Relaxed structures: Hf3ZrC4

One point defect at a time was put into Hf3ZrC4: C vacancy (site 1 of 3); Hf-on-Zr antisite; Hf vacancy (site 1 of 2). The perfect cell has 32 atoms. Its lattice was held, and the atoms relaxed.

Hf3ZrC4 (Pmmm), relaxed in r2SCAN+rVV10:
{"group": "Pmmm", "cell": {"a": 3.287, "b": 4.648, "c": 6.575}, "sites": [["C", "1b", 0.5, 0, 0], ["C", "1d", 0.5, 0, 0.5], ["C", "2r", 0, 0.5, 0.2529], ["Hf", "1h", 0.5, 0.5, 0.5], ["Hf", "2q", 0, 0, 0.2508], ["Zr", "1f", 0.5, 0.5, 0]]}

A neutral C vacancy (site 1 of 3) in Hf3ZrC4 (Pmmm), 32-atom cell, relaxed in r2SCAN:
{"group": "Fmm2", "cell": {"a": 9.318, "b": 13.176, "c": 13.176}, "sites": [["C", "4a", 0, 0, 0.3755], ["C", "4a", 0, 0, 0.6235], ["C", "4a", 0, 0, 0.8779], ["C", "8c", 0, 0.2488, 0.1235], ["C", "8c", 0, 0.2499, 0.3764], ["C", "16e", 0.249, 0.1244, 0.0006], ["C", "16e", 0.2491, 0.1244, 0.2494], ["Hf", "8b", 0.25, 0.25, 0.1246], ["Hf", "8b", 0.25, 0.25, 0.3752], ["Hf", "8c", 0, 0.1251, 0.4999], ["Hf", "8c", 0, 0.1293, 0.9959], ["Hf", "8d", 0.2406, 0, 0.6245], ["Hf", "8d", 0.2499, 0, 0.8754], ["Zr", "8c", 0, 0.1251, 0.7501], ["Zr", "8c", 0, 0.1289, 0.2541]]}

A neutral C vacancy (site 1 of 3) in Hf3ZrC4 (Pmmm), 32-atom cell, relaxed in PBE:
{"group": "Fmm2", "cell": {"a": 9.331, "b": 13.197, "c": 13.197}, "sites": [["C", "4a", 0, 0, 0.1247], ["C", "4a", 0, 0, 0.6224], ["C", "4a", 0, 0, 0.8763], ["C", "8c", 0, 0.2489, 0.3762], ["C", "8c", 0, 0.2499, 0.1238], ["C", "16e", 0.249, 0.1245, 0.4995], ["C", "16e", 0.249, 0.1245, 0.2505], ["Hf", "8b", 0.25, 0.25, 0.1248], ["Hf", "8b", 0.25, 0.25, 0.3753], ["Hf", "8c", 0, 0.1251, 0.0001], ["Hf", "8c", 0, 0.1292, 0.504], ["Hf", "8d", 0.241, 0, 0.8754], ["Hf", "8d", 0.2499, 0, 0.6247], ["Zr", "8c", 0, 0.1251, 0.75], ["Zr", "8c", 0, 0.1289, 0.2459]]}

A neutral Hf-on-Zr antisite in Hf3ZrC4 (Pmmm), 32-atom cell, relaxed in r2SCAN:
{"group": "Fmmm", "cell": {"a": 9.318, "b": 13.176, "c": 13.176}, "sites": [["C", "8d", 0.25, 0, 0.25], ["C", "8e", 0.25, 0.25, 0], ["C", "8f", 0.25, 0.25, 0.25], ["C", "8g", 0.2486, 0, 0], ["C", "16m", 0, 0.1243, 0.1257], ["C", "16m", 0, 0.125, 0.3736], ["Hf", "4a", 0, 0, 0], ["Hf", "8c", 0, 0.25, 0.25], ["Hf", "8i", 0, 0, 0.2498], ["Hf", "32p", 0.2498, 0.1249, 0.1253], ["Zr", "4b", 0, 0, 0.5], ["Zr", "8h", 0, 0.2498, 0]]}

A neutral Hf-on-Zr antisite in Hf3ZrC4 (Pmmm), 32-atom cell, relaxed in PBE:
{"group": "Fmmm", "cell": {"a": 9.331, "b": 13.197, "c": 13.197}, "sites": [["C", "8d", 0.25, 0, 0.25], ["C", "8e", 0.25, 0.25, 0], ["C", "8f", 0.25, 0.25, 0.25], ["C", "8g", 0.2488, 0, 0], ["C", "16m", 0, 0.1256, 0.1244], ["C", "16m", 0, 0.1262, 0.375], ["Hf", "4a", 0, 0, 0], ["Hf", "8c", 0, 0.25, 0.25], ["Hf", "8h", 0, 0.2499, 0], ["Hf", "32p", 0.2499, 0.1252, 0.1249], ["Zr", "4b", 0, 0, 0.5], ["Zr", "8i", 0, 0, 0.2499]]}

A neutral Hf vacancy (site 1 of 2) in Hf3ZrC4 (Pmmm), 32-atom cell, relaxed in r2SCAN:
{"group": "Fmm2", "cell": {"a": 9.318, "b": 13.176, "c": 13.176}, "sites": [["C", "8b", 0.25, 0.25, 0.1264], ["C", "8b", 0.25, 0.25, 0.3735], ["C", "8c", 0, 0.125, 0.0001], ["C", "8c", 0, 0.1251, 0.7501], ["C", "8c", 0, 0.1307, 0.2445], ["C", "8c", 0, 0.1313, 0.5065], ["C", "8d", 0.2375, 0, 0.8732], ["C", "8d", 0.25, 0, 0.1264], ["Hf", "4a", 0, 0, 0.1277], ["Hf", "4a", 0, 0, 0.6235], ["Hf", "4a", 0, 0, 0.8745], ["Hf", "8c", 0, 0.2479, 0.3746], ["Hf", "8c", 0, 0.2499, 0.1253], ["Hf", "16e", 0.2479, 0.124, 0.2509], ["Zr", "16e", 0.2477, 0.1239, 0.4987]]}

A neutral Hf vacancy (site 1 of 2) in Hf3ZrC4 (Pmmm), 32-atom cell, relaxed in PBE:
{"group": "Fmm2", "cell": {"a": 9.331, "b": 13.197, "c": 13.197}, "sites": [["C", "8b", 0.25, 0.25, 0.1263], ["C", "8b", 0.25, 0.25, 0.3738], ["C", "8c", 0, 0.125, 0.9999], ["C", "8c", 0, 0.1251, 0.25], ["C", "8c", 0, 0.1302, 0.7551], ["C", "8c", 0, 0.1308, 0.4941], ["C", "8d", 0.2386, 0, 0.1265], ["C", "8d", 0.25, 0, 0.8738], ["Hf", "4a", 0, 0, 0.1254], ["Hf", "4a", 0, 0, 0.3765], ["Hf", "4a", 0, 0, 0.8726], ["Hf", "8c", 0, 0.248, 0.6253], ["Hf", "8c", 0, 0.25, 0.8748], ["Hf", "16e", 0.248, 0.124, 0.7492], ["Zr", "16e", 0.2479, 0.124, 0.5012]]}

A neutral Hf vacancy (site 1 of 2) in Hf3ZrC4 (Pmmm), 32-atom cell, relaxed in r2SCAN+rVV10:
{"group": "Fmm2", "cell": {"a": 9.297, "b": 13.148, "c": 13.15}, "sites": [["C", "8b", 0.25, 0.25, 0.1265], ["C", "8b", 0.25, 0.25, 0.3736], ["C", "8c", 0, 0.125, 0.9999], ["C", "8c", 0, 0.1251, 0.2499], ["C", "8c", 0, 0.1305, 0.7553], ["C", "8c", 0, 0.1311, 0.4937], ["C", "8d", 0.2379, 0, 0.1268], ["C", "8d", 0.25, 0, 0.8736], ["Hf", "4a", 0, 0, 0.1255], ["Hf", "4a", 0, 0, 0.3764], ["Hf", "4a", 0, 0, 0.8724], ["Hf", "8c", 0, 0.248, 0.6254], ["Hf", "8c", 0, 0.2499, 0.8747], ["Hf", "16e", 0.2479, 0.124, 0.7491], ["Zr", "16e", 0.2478, 0.1239, 0.5013]]}
